Relaxed structures: Co5Ag3

The amount of Zn in Co5Ag3 was varied, by putting it in place of one Co atom (site 5 of 5) in cells of 32 and 8 atoms. In each cell the atoms and the lattice relaxed.

Co5Ag3 (P3m1), spin-polarized, relaxed in PBEsol:
{"group": "P3m1", "cell": {"a": 2.63, "c": 17.236}, "sites": [["Ag", "1a", 0, 0, 0.0141], ["Ag", "1a", 0, 0, 0.7529], ["Ag", "1b", "1/3", "2/3", 0.607], ["Co", "1a", 0, 0, 0.2539], ["Co", "1a", 0, 0, 0.4747], ["Co", "1b", "1/3", "2/3", 0.1461], ["Co", "1c", "2/3", "1/3", 0.3677], ["Co", "1c", "2/3", "1/3", 0.8836]]}

Co5Ag3 (P3m1), spin-polarized, relaxed in HSE06 (doubtful: the cells may be in different spin or electronic states, so their differences needn't come from the stated change):
{"group": "P3m1", "cell": {"a": 2.773, "c": 17.643}, "sites": [["Ag", "1a", 0, 0, 0.0134], ["Ag", "1a", 0, 0, 0.7527], ["Ag", "1b", "1/3", "2/3", 0.6104], ["Co", "1a", 0, 0, 0.252], ["Co", "1a", 0, 0, 0.4804], ["Co", "1b", "1/3", "2/3", 0.1461], ["Co", "1c", "2/3", "1/3", 0.3635], ["Co", "1c", "2/3", "1/3", 0.8816]]}

Zn substituting for Co (site 5 of 5) in Co5Ag3 (P3m1), 5% Zn, spin-polarized, relaxed in r2SCAN (doubtful: the cells may differ in a second way, such as a distortion that only some of them made, so their differences needn't come from the stated change):
{"group": "P3m1", "cell": {"a": 5.346, "c": 17.447}, "sites": [["Ag", "1b", "1/3", "2/3", 0.6046], ["Ag", "1c", "2/3", "1/3", 0.0142], ["Ag", "1c", "2/3", "1/3", 0.7543], ["Ag", "3d", 0.1669, 0.3338, 0.7511], ["Ag", "3d", 0.1671, 0.3342, 0.0164], ["Ag", "3d", 0.3329, 0.1665, 0.6061], ["Co", "1a", 0, 0, 0.368], ["Co", "1b", "1/3", "2/3", 0.1498], ["Co", "1c", "2/3", "1/3", 0.2525], ["Co", "1c", "2/3", "1/3", 0.4747], ["Co", "3d", 0.009, 0.5045, 0.8837], ["Co", "3d", 0.1662, 0.3324, 0.2559], ["Co", "3d", 0.169, 0.338, 0.4715], ["Co", "3d", 0.3317, 0.1658, 0.1478], ["Co", "3d", 0.5087, 0.0175, 0.3668], ["Zn", "1a", 0, 0, 0.884]]}

Zn substituting for Co (site 5 of 5) in Co5Ag3 (P3m1), 5% Zn, spin-polarized, relaxed in PBEsol:
{"group": "P3m1", "cell": {"a": 5.271, "c": 17.251}, "sites": [["Ag", "1b", "1/3", "2/3", 0.605], ["Ag", "1c", "2/3", "1/3", 0.0129], ["Ag", "1c", "2/3", "1/3", 0.7551], ["Ag", "3d", 0.167, 0.334, 0.0156], ["Ag", "3d", 0.167, 0.3341, 0.7514], ["Ag", "3d", 0.3334, 0.1667, 0.607], ["Co", "1a", 0, 0, 0.3676], ["Co", "1b", "1/3", "2/3", 0.1473], ["Co", "1c", "2/3", "1/3", 0.2542], ["Co", "1c", "2/3", "1/3", 0.4747], ["Co", "3d", 0.0053, 0.5027, 0.8837], ["Co", "3d", 0.1663, 0.3326, 0.254], ["Co", "3d", 0.1665, 0.3331, 0.4742], ["Co", "3d", 0.3342, 0.1671, 0.1464], ["Co", "3d", 0.5002, 0.0003, 0.3676], ["Zn", "1a", 0, 0, 0.8835]]}

Zn substituting for Co (site 5 of 5) in Co5Ag3 (P3m1), 20% Zn, spin-polarized, relaxed in r2SCAN:
8
Lattice="2.6938 0 0 -1.3469 2.3329 0 0 0 17.4246" pbc="T T T"
Ag 0 0 0.318
Co 0 1.555 2.608
Co 0 0 4.447
Co 1.347 0.778 6.404
Co 0 0 8.227
Ag 0 1.555 10.531
Ag 0 0 13.052
Zn 1.347 0.778 15.4

Zn substituting for Co (site 5 of 5) in Co5Ag3 (P3m1), 20% Zn, spin-polarized, relaxed in PBEsol:
8
Lattice="2.6677 0 0 -1.3339 2.3103 0 0 0 17.2384" pbc="T T T"
Ag 0 0 0.307
Co 0 1.54 2.561
Co 0 0 4.394
Co 1.334 0.77 6.34
Co 0 0 8.165
Ag 0 1.54 10.425
Ag 0 0 12.911
Zn 1.334 0.77 15.229

Zn substituting for Co (site 5 of 5) in Co5Ag3 (P3m1), 20% Zn, spin-polarized, relaxed in HSE06 (doubtful: the cells may be in different spin or electronic states, so their differences needn't come from the stated change):
8
Lattice="2.8015 0 0 -1.4008 2.4262 0 0 0 17.4055" pbc="T T T"
Ag 0 0 0.266
Co 0 1.617 2.563
Co 0 0 4.388
Co 1.401 0.809 6.419
Co 0 0 8.258
Ag 0 1.617 10.588
Ag 0 0 13.07
Zn 1.401 0.809 15.369
